CsSr2F5 (I4/mmm)

CsSr2F5 was derived from CsPb2F5 (I4/mmm) by replacing Pb by Sr.

How was it computed?
Our DFT code relaxed the cell in r2SCAN, with our DFT code's soft PAW datasets, plane waves to 500 eV, Gaussian smearing of 0.02 eV. That geometry also served for the hybrid HSE06 (VASP). A copy was also relaxed with PBEsol (our DFT code).

Computing times, on virtual CPUs of a shared AMD EPYC server
Method | k-points | One run
r2SCAN (our DFT code) | 6×6×6 | 34 s on 1 CPU
PBEsol (our DFT code) | 6×6×6 | 32 s on 1 CPU
r2SCAN+rVV10+SOC (our DFT code) | 6×6×6 | 49 s on 1 CPU
HISS (our DFT code) | 3×3×3 | 30 s on 1 CPU
HSE06 (VASP) | 3×3×3 | not given
HSE06+BSE (VASP) | 5×5×5 | not given
One run is the wall time to compute the 8-atom cell from scratch, at fixed geometry with those k-points, plus any analysis of its bands, orbitals and charges, which differs between methods. The time of a method with +BSE in its name includes its semilocal bands and screening, but not the run whose gap it borrows.

A machine-learned potential finds that this structure, once disturbed, distorts and gains at least 65 meV per atom.

Where are the atoms?
data_CsSr2F5
_symmetry_space_group_name_H-M 'I4/mmm'
_symmetry_Int_Tables_number 139
_cell_length_a 4.718
_cell_length_b 4.718
_cell_length_c 14.274
_cell_angle_alpha 90
_cell_angle_beta 90
_cell_angle_gamma 90
loop_
_atom_site_label
_atom_site_fract_x
_atom_site_fract_y
_atom_site_fract_z
F1 0 0 0.5
F2 0 0.5 0.1523
Cs1 0 0 0
Sr1 0 0 0.3345

What does the calculation predict?
Band gap (eV): r2SCAN gives 6.57, HSE06 gives 7.83, PBEsol gives 5.82
Formation energy (eV/atom): r2SCAN gives −3.746, PBEsol gives −3.492
Volume per atom (Å³): r2SCAN gives 19.86, PBEsol gives 19.82
Harmonic-mean electron mass (m_e): r2SCAN gives 0.542, PBEsol gives 0.521
Mean electronic permittivity: r2SCAN gives 2.18, PBEsol gives 2.28
Highest TO phonon at Γ (cm⁻¹): r2SCAN gives 363, PBEsol gives 367

In r2SCAN the gap is indirect; the valence edge is mainly F p; the conduction edge is mainly Sr s and Cs s. SOGGA11 in the program VASP has no result, as it relaxes the parent to another structure. Excitons were added by the Bethe-Salpeter equation (HSE06+BSE, in VASP), on PBEsol bands moved rigidly to the gap of HSE06. In tests, such excitons' binding energies lay up to 35% above those of published calculations. The ions are held still. In a polar crystal their screening weakens the real binding, at times severalfold if it is well under 1 eV. The equation's k-mesh and limited bands can put its refractive index 5% off, or 10% near the absorption edge. HSE06's gap is often 1 to 3 eV too narrow in a wide-gap crystal, and about 1 eV in a thin film, which puts the excitons too low by as much, and an index up to 15% too high. In HSE06+BSE, the lowest direct exciton's binding energy is 1.34 eV, the lowest bright exciton's energy is 6.58 eV and the mean refractive index at 589 nm is 1.54. The binding energy counts from the smallest direct gap, and that exciton is bright.

What is known of its stability?
At 0 K, r2SCAN finds it unstable, with imaginary vibration at the zone centre (down to 57i cm⁻¹).